Relaxed structures: InGa3P3Sb

In InGa3P3Sb, every P atom was replaced by N or As. Each began in the structure of InGa3P3Sb, and the atoms and the lattice relaxed within its symmetry.

InGa3P3Sb (P3m1), relaxed in LDA (GPAW):
{"group": "P3m1", "cell": {"a": 4.008, "c": 13.231}, "sites": [["Ga", "1a", 0, 0, 0.7335], ["Ga", "1c", "2/3", "1/3", 0.0104], ["Ga", "1c", "2/3", "1/3", 0.501], ["In", "1a", 0, 0, 0.2564], ["P", "1a", 0, 0, 0.447], ["P", "1c", "2/3", "1/3", 0.1874], ["P", "1c", "2/3", "1/3", 0.6806], ["Sb", "1a", 0, 0, 0.9317]]}

InGa3P3Sb (P3m1), relaxed in SOGGA (VASP):
{"group": "P3m1", "cell": {"a": 4.015, "c": 13.272}, "sites": [["Ga", "1a", 0, 0, 0.732], ["Ga", "1c", "2/3", "1/3", 0.0115], ["Ga", "1c", "2/3", "1/3", 0.5013], ["In", "1a", 0, 0, 0.2571], ["P", "1a", 0, 0, 0.4482], ["P", "1c", "2/3", "1/3", 0.1868], ["P", "1c", "2/3", "1/3", 0.6802], ["Sb", "1a", 0, 0, 0.931]]}

InGa3N3Sb (P3m1), unstable to distortion according to a learned potential, relaxed in LDA (SIESTA):
{"group": "P3m1", "cell": {"a": 3.241, "c": 14.141}, "sites": [["Ga", "1a", 0, 0, 0.6766], ["Ga", "1c", "2/3", "1/3", 0.0963], ["Ga", "1c", "2/3", "1/3", 0.4941], ["In", "1a", 0, 0, 0.2982], ["N", "1a", 0, 0, 0.4506], ["N", "1c", "2/3", "1/3", 0.2347], ["N", "1c", "2/3", "1/3", 0.6309], ["Sb", "1a", 0, 0, 0.8666]]}

InGa3As3Sb (P3m1), relaxed in LDA (GPAW):
{"group": "P3m1", "cell": {"a": 4.116, "c": 13.569}, "sites": [["As", "1a", 0, 0, 0.4469], ["As", "1c", "2/3", "1/3", 0.1837], ["As", "1c", "2/3", "1/3", 0.6838], ["Ga", "1a", 0, 0, 0.739], ["Ga", "1c", "2/3", "1/3", 0.0045], ["Ga", "1c", "2/3", "1/3", 0.5024], ["In", "1a", 0, 0, 0.2549], ["Sb", "1a", 0, 0, 0.9327]]}

InGa3As3Sb (P3m1), relaxed in SOGGA (VASP):
{"group": "P3m1", "cell": {"a": 4.135, "c": 13.635}, "sites": [["As", "1a", 0, 0, 0.4479], ["As", "1c", "2/3", "1/3", 0.1831], ["As", "1c", "2/3", "1/3", 0.6837], ["Ga", "1a", 0, 0, 0.7381], ["Ga", "1c", "2/3", "1/3", 0.0048], ["Ga", "1c", "2/3", "1/3", 0.5027], ["In", "1a", 0, 0, 0.2553], ["Sb", "1a", 0, 0, 0.9323]]}

InGa3As3Sb (P3m1), held on the lattice of InGa3P3Sb, relaxed in PBEsol (VASP):
{"group": "P3m1", "cell": {"a": 4.031, "c": 13.323}, "sites": [["As", "1a", 0, 0, 0.4486], ["As", "1c", "2/3", "1/3", 0.1826], ["As", "1c", "2/3", "1/3", 0.6839], ["Ga", "1a", 0, 0, 0.7378], ["Ga", "1c", "2/3", "1/3", 0.0046], ["Ga", "1c", "2/3", "1/3", 0.5029], ["In", "1a", 0, 0, 0.2564], ["Sb", "1a", 0, 0, 0.9312]]}

InGa3As3Sb (P3m1), held on the lattice of InGa3P3Sb, relaxed in LDA (SIESTA):
{"group": "P3m1", "cell": {"a": 4.018, "c": 13.268}, "sites": [["As", "1a", 0, 0, 0.4483], ["As", "1c", "2/3", "1/3", 0.1827], ["As", "1c", "2/3", "1/3", 0.684], ["Ga", "1a", 0, 0, 0.7383], ["Ga", "1c", "2/3", "1/3", 0.0042], ["Ga", "1c", "2/3", "1/3", 0.5029], ["In", "1a", 0, 0, 0.2561], ["Sb", "1a", 0, 0, 0.9314]]}
